Monoclinic Cr2Si2O7 from first principles

The starting structure is that of Sc2Si2O7 (C2/m), with Sc replaced by Cr.

VASP relaxed the atoms and the lattice in PBE+U, with PBE PAW potentials (O, Si, Cr_pv), a 520 eV cutoff, Gaussian smearing of 0.05 eV, U = 3.7 eV on Cr d and 5×5×3 k-points along the computed cell's own vectors. r2SCAN was run once at that geometry, with no U, from the same starting spins. Its potential for Cr has the 3p shell in the core. The spins are collinear and spin–orbit coupling is left out, so no moment has an orbital part. An atom's moment is the part within a sphere round it, so the atoms' moments needn't add up to the cell's. In a test, such moments on V to Ni lay typically 0.2 to 0.4 μB from measured ordered moments. In a test, a search of spin orders like the one below ended with antiparallel spins for three in four known antiferromagnets, and with parallel ones for seven in eight ferromagnets.

Computing times, on virtual CPUs of a shared Intel Xeon server
Method | k-points | Work | Runs | Total CPU time
PBE+U (VASP) | 5×5×3 | 1 cell of 22 atoms, relaxed | 8 | 2 h
r2SCAN (VASP) | 5×5×3 | 1 cell of 22 atoms, fixed geometry | 1 | 28 min
A total includes any relaxation, mostly from another method's geometry, and further runs for band edges, spin states, other properties or references, whose cells and meshes can differ.

The PBE+U formation energy is against the pure elements, each relaxed by the same method but with no U on Cr. It includes the fitted corrections of Wang et al. (2021) that the Materials Project uses: −0.687 eV for each O and −1.999 eV for each Cr. In a test on known compounds, such values lay typically 0.05 eV per atom from measured enthalpies, and over 0.18 in one case of ten. It doesn't show whether the crystal is stable against other compounds.

Net spin moment of the 22-atom cell: PBE+U gives 0.00 μB, r2SCAN gives 0.00 μB
Formation energy: PBE+U gives −2.777 eV/atom
Volume: PBE+U gives 10.93 Å³ per atom

In PBE+U the state given has antiparallel spins that cancel, and a gap at the computed k-points. Its spins started with sizes of 4 μB on Cr. The cell was doubled to hold this order. The crystal was first relaxed from a start with parallel spins, and two other patterns of signs were then tried at that geometry. The lower lay 2 meV per atom of Cr below the first state, so it was relaxed in its turn and is the one given. The first had parallel spins, with a net moment of 12.00 μB for this cell. So small a difference leaves the true order open. The relaxation kept the symmetry of the atoms and their starting spins. Any distortions of under 0.02 Å were then averaged out.

The crystal is monoclinic (C2/m). Its 22-atom cell in POSCAR format:
Cr2Si2O7
1.0
3.1192 -4.1981 0.0197
3.1192 4.1981 0.0197
-1.9236 0 9.1665
O Si Cr
14 4 4
Direct
0.9251 0.5968 0.3942
0.4032 0.0749 0.1058
0.0749 0.4032 0.1058
0.5968 0.9251 0.3942
0 0 0.25
0.6002 0.6002 0.1361
0.3998 0.3998 0.3639
0.9251 0.5968 0.8942
0.4032 0.0749 0.6058
0.0749 0.4032 0.6058
0.5968 0.9251 0.8942
0 0 0.75
0.6002 0.6002 0.6361
0.3998 0.3998 0.8639
0.2318 0.2318 0.2018
0.7682 0.7682 0.2982
0.2318 0.2318 0.7018
0.7682 0.7682 0.7982
0.3156 0.6844 0
0.6844 0.3156 0
0.3156 0.6844 0.5
0.6844 0.3156 0.5

Spin moments in μB, in the same order of atoms:
PBE+U: −0.01 0.01 −0.01 0.01 0.00 0.00 0.00 0.01 −0.01 0.01 −0.01 0.00 0.00 0.00 0.00 0.00 0.00 0.00 2.94 −2.94 −2.94 2.94
r2SCAN: −0.01 0.01 −0.01 0.01 0.00 0.00 0.00 0.01 −0.01 0.01 −0.01 0.00 0.00 0.00 0.00 0.00 0.00 0.00 2.88 −2.88 −2.88 2.88